Crystal record: YGaO3 (R-3)

YGaO3 was built from YInO3 (R32; itself made from In2O3 by substitution) by replacing In by Ga, then rearranging the Y and Ga atoms into a pattern of space group R-3.

The DFT code relaxed the cell in PBEsol, with the DFT code's soft PAW datasets, plane waves to 420 eV, Gaussian smearing of 0.02 eV. That geometry also served for the hybrid PBE0. A copy was also relaxed with the machine-learned potential MACE-MPA-0 and r2SCAN.

Computing times, on virtual CPUs of a shared Intel Xeon (Granite Rapids) server
Method | k-points | One run
PBEsol | 5×5×5 | 90 s on 1 CPU
r2SCAN | 5×5×5 | 90 s on 1 CPU
PBE0 | 3×3×3 | 1.7 min on 4 CPUs
MACE-MPA-0 | n/a | under 1 s on 1 CPU
One run is the wall time to compute the 20-atom cell from scratch, at fixed geometry with those k-points, plus any analysis of its bands, orbitals and charges, which differs between methods.

A machine-learned potential finds that this structure, once disturbed, distorts and gains at least 96 meV per atom.

data_YGaO3
_symmetry_space_group_name_H-M 'R-3'
_symmetry_Int_Tables_number 148
_cell_length_a 5.409
_cell_length_b 5.409
_cell_length_c 28.698
_cell_angle_alpha 90
_cell_angle_beta 90
_cell_angle_gamma 120
loop_
_atom_site_label
_atom_site_fract_x
_atom_site_fract_y
_atom_site_fract_z
O1 0.328 0.0021 0.1282
O2 0.0522 0.3831 0.2872
Y1 0 0 0.0776
Ga1 0 0 0.4303
Y2 0 0 0.3196
Ga2 0 0 0.183

Y has 6 O at 2.16 to 2.30 Å; Ga has 6 O at 1.92 to 2.37 Å.

Property | PBEsol | PBE0 | MACE-MPA-0 | r2SCAN
Band gap (eV) | 2.19 | 4.61 | n/a | 2.99
Formation energy (eV/atom) | −2.617 | n/a | −2.682 | −2.786
Volume per atom (Å³) | 12.12 | n/a | 12.84 | 12.63
Harmonic-mean electron mass (m_e) | 0.304 | n/a | n/a | 0.390

In PBEsol the gap is indirect; the valence edge is mainly O p; the conduction edge is mainly Ga s and O s.

At 0 K, PBEsol finds it unstable against strain. In PBEsol another ordering, of space group R-3, lies 80 meV/atom lower.